Relaxed structures: Cd5S3Te2

In Cd5S3Te2, every Cd atom was replaced by Zn or Hg. Each began in the structure of Cd5S3Te2, and the atoms and the lattice relaxed within its symmetry.

Cd5S3Te2 (Imm2), relaxed in r2SCAN (our DFT code):
{"group": "Imm2", "cell": {"a": 4.348, "b": 21.855, "c": 6.086}, "sites": [["Cd", "2b", 0, 0.5, 0.9761], ["Cd", "4d", 0, 0.0906, 0.9791], ["Cd", "4d", 0, 0.3108, 0.036], ["S", "2a", 0, 0, 0.2474], ["S", "4d", 0, 0.4103, 0.2508], ["Te", "4d", 0, 0.1956, 0.2474]]}

Cd5S3Te2 (Imm2), relaxed in BEEF-vdW (VASP):
{"group": "Imm2", "cell": {"a": 4.422, "b": 22.245, "c": 6.19}, "sites": [["Cd", "2b", 0, 0.5, 0.9777], ["Cd", "4d", 0, 0.0908, 0.9806], ["Cd", "4d", 0, 0.3112, 0.0337], ["S", "2a", 0, 0, 0.2477], ["S", "4d", 0, 0.4101, 0.2511], ["Te", "4d", 0, 0.196, 0.2468]]}

Zn5S3Te2 (Imm2), relaxed in PBEsol (our DFT code):
{"group": "Imm2", "cell": {"a": 3.992, "b": 20.056, "c": 5.586}, "sites": [["S", "2b", 0, 0.5, 0.2473], ["S", "4d", 0, 0.0895, 0.2506], ["Te", "4d", 0, 0.3042, 0.2473], ["Zn", "2a", 0, 0, 0.9783], ["Zn", "4d", 0, 0.1878, 0.036], ["Zn", "4d", 0, 0.4103, 0.9784]]}

Zn5S3Te2 (Imm2), relaxed in BEEF-vdW (VASP):
{"group": "Imm2", "cell": {"a": 4.089, "b": 20.558, "c": 5.717}, "sites": [["S", "2b", 0, 0.5, 0.2468], ["S", "4d", 0, 0.0897, 0.2502], ["Te", "4d", 0, 0.3041, 0.2473], ["Zn", "2a", 0, 0, 0.98], ["Zn", "4d", 0, 0.1876, 0.0338], ["Zn", "4d", 0, 0.4101, 0.9802]]}

Hg5S3Te2 (Imm2), relaxed in PBEsol (our DFT code) (doubtful: two programs disagree under PBEsol):
{"group": "Imm2", "cell": {"a": 4.327, "b": 21.695, "c": 6.103}, "sites": [["Hg", "2b", 0, 0.5, 0.9697], ["Hg", "4d", 0, 0.0931, 0.9807], ["Hg", "4d", 0, 0.3116, 0.0363], ["S", "2a", 0, 0, 0.2452], ["S", "4d", 0, 0.4105, 0.2514], ["Te", "4d", 0, 0.197, 0.2492]]}

Hg5S3Te2 (Imm2), relaxed in BEEF-vdW (VASP):
{"group": "Imm2", "cell": {"a": 4.48, "b": 22.502, "c": 6.285}, "sites": [["Hg", "2a", 0, 0, 0.9723], ["Hg", "4d", 0, 0.1853, 0.028], ["Hg", "4d", 0, 0.406, 0.9869], ["S", "2b", 0, 0.5, 0.2467], ["S", "4d", 0, 0.0894, 0.2541], ["Te", "4d", 0, 0.3014, 0.2465]]}

Hg5S3Te2 (Imm2), held on the lattice of Cd5S3Te2, relaxed in r2SCAN (our DFT code):
{"group": "Imm2", "cell": {"a": 4.348, "b": 21.856, "c": 6.085}, "sites": [["Hg", "2a", 0, 0, 0.9654], ["Hg", "4d", 0, 0.1885, 0.0398], ["Hg", "4d", 0, 0.4064, 0.9798], ["S", "2b", 0, 0.5, 0.2438], ["S", "4d", 0, 0.089, 0.2509], ["Te", "4d", 0, 0.3032, 0.2499]]}

Hg5S3Te2 (Imm2), held on the lattice of Cd5S3Te2, relaxed in PBEsol (our DFT code):
{"group": "Imm2", "cell": {"a": 4.303, "b": 21.633, "c": 6.034}, "sites": [["Hg", "2a", 0, 0, 0.0323], ["Hg", "4d", 0, 0.1881, 0.962], ["Hg", "4d", 0, 0.4067, 0.0195], ["S", "2b", 0, 0.5, 0.7556], ["S", "4d", 0, 0.089, 0.7484], ["Te", "4d", 0, 0.3028, 0.7511]]}

Hg5S3Te2 (Imm2), held on the lattice of Cd5S3Te2, relaxed in BEEF-vdW (VASP):
{"group": "Imm2", "cell": {"a": 4.422, "b": 22.245, "c": 6.191}, "sites": [["Hg", "2b", 0, 0.5, 0.9671], ["Hg", "4d", 0, 0.0945, 0.9849], ["Hg", "4d", 0, 0.3144, 0.0329], ["S", "2a", 0, 0, 0.2448], ["S", "4d", 0, 0.4115, 0.254], ["Te", "4d", 0, 0.1986, 0.2473]]}
